Relaxed structures: Sr3OsO6

One point defect at a time was put into Sr3OsO6: O vacancy (site 2 of 3); Sr vacancy (5-fold site). The perfect cell has 30 atoms. Its lattice was held, and the atoms relaxed.

Sr3OsO6 (P-1), spin-polarized, relaxed in r2SCAN:
{"group": "P-1", "cell": {"a": 5.819, "b": 5.844, "c": 5.944, "alpha": 90.05, "beta": 118.78, "gamma": 119.07}, "sites": [["O", "2i", 0.0225, 0.7991, 0.359], ["O", "2i", 0.0748, 0.6855, 0.816], ["O", "2i", 0.4527, 0.6722, 0.6737], ["Os", "1g", 0, 0.5, 0.5], ["Sr", "1a", 0, 0, 0], ["Sr", "2i", 0.4924, 0.257, 0.7238]]}

Sr3OsO6 (P-1), spin-polarized, relaxed in PBEsol:
{"group": "P-1", "cell": {"a": 5.73, "b": 5.84, "c": 5.955, "alpha": 61.69, "beta": 61.34, "gamma": 60.82}, "sites": [["O", "2i", 0.2136, 0.6622, 0.3348], ["O", "2i", 0.2731, 0.2999, 0.8187], ["O", "2i", 0.3259, 0.7993, 0.646], ["Os", "1h", 0.5, 0.5, 0.5], ["Sr", "1a", 0, 0, 0], ["Sr", "2i", 0.2334, 0.2523, 0.2785]]}

A neutral O vacancy (site 2 of 3) in Sr3OsO6 (P-1), 30-atom cell, spin-polarized, relaxed in r2SCAN:
29
Lattice="-0.0948 -3.4839 -4.979 -0.012 -6.7318 4.9216 -8.6743 5.0808 0.0084" pbc="T T T"
Sr -5.98 -0.081 -3.555
O -0.204 -5.077 -3.194
Os -2.847 -1.891 -2.798
O -4.719 -2.2 -2.64
Os -8.676 -1.758 -2.453
O -2.375 -3.528 -1.87
O -1.378 -1.126 -1.909
O -5.609 1.606 -1.739
O -7.219 -1.117 -1.285
Sr -8.483 1.74 -1.304
Sr -6.104 -3.603 -1.133
O -1.258 -6.504 -1.049
Sr -2.934 -5.08 -0.083
Sr -0.24 0.018 -0.001
Sr -5.494 0.111 0.139
O -2.837 0.576 0.5
O -4.647 -3.749 0.952
O -7.4 1.256 1.057
Sr -8.481 -1.484 1.162
O -1.426 -3.972 1.397
O -7.441 -3.9 1.39
Sr -2.812 -1.876 1.536
O -3.334 -6.829 1.555
O -6.026 -1.531 1.727
Os -5.856 -3.318 2.446
O -8.421 -0.068 3.21
Sr -2.942 -4.891 3.257
O -4.256 -2.738 3.405
O -6.982 -2.831 3.987

A neutral O vacancy (site 2 of 3) in Sr3OsO6 (P-1), 30-atom cell, spin-polarized, relaxed in PBEsol:
29
Lattice="-0.0404 -3.4546 -4.9645 -0.0145 -6.7433 4.9551 -8.5673 5.1146 0.0476" pbc="T T T"
Sr -5.895 -0.05 -3.508
O -0.104 -5.026 -3.168
Os -2.772 -1.865 -2.775
O -4.643 -2.146 -2.637
Os -8.517 -1.699 -2.369
O -1.301 -1.139 -1.891
O -2.361 -3.495 -1.813
O -5.561 1.632 -1.717
Sr -8.353 1.796 -1.269
O -7.039 -1.122 -1.237
Sr -5.997 -3.543 -1.108
O -1.173 -6.427 -0.973
Sr -2.87 -5.055 -0.026
Sr -0.228 0 0.002
Sr -5.423 0.156 0.178
O -2.809 0.568 0.519
O -4.608 -3.764 0.983
O -7.332 1.257 1.08
Sr -8.351 -1.443 1.241
O -1.444 -3.924 1.472
O -7.357 -3.823 1.469
O -3.217 -6.812 1.603
Sr -2.784 -1.855 1.583
O -5.885 -1.504 1.776
Os -5.766 -3.302 2.491
Sr -2.852 -4.88 3.327
O -8.372 -0.057 3.287
O -4.151 -2.779 3.422
O -6.854 -2.784 4.049

A neutral Sr vacancy (5-fold site) in Sr3OsO6 (P-1), 30-atom cell, spin-polarized, relaxed in r2SCAN:
29
Lattice="-0.0948 -3.4839 -4.979 -0.012 -6.7318 4.9216 -8.6743 5.0808 0.0084" pbc="T T T"
Sr -8.754 0.829 -4.386
Sr -5.365 0.135 -3.905
O -4.418 -2.576 -3.518
O -1.741 -2.643 -3.375
O -1.444 -5.655 -2.676
O -7.422 -0.507 -2.673
Os -3.082 -1.695 -2.448
O -4.45 -0.617 -1.606
O -1.809 -0.773 -1.271
O -3.282 -2.963 -1.082
O -5.55 2.147 -1.091
Sr -5.735 -3.622 -1.048
O -0.089 -6.797 -0.731
Sr -2.128 -4.962 -0.196
Sr -6.682 0.137 -0.249
O -8.702 1.67 0.443
O -2.908 -7.08 1.097
O -5.845 -1.975 1.087
Sr -3.397 -1.456 1.056
O -7.013 -4.274 1.432
O -4.339 -4.229 1.458
Sr -0.099 -7.252 1.793
O -1.256 -4.869 2.259
O -7.387 0.303 2.268
Os -8.667 1.612 2.349
Os -5.701 -3.318 2.457
O -4.327 -2.263 3.37
O -6.991 -2.391 3.569
Sr -3.082 -5.207 3.822
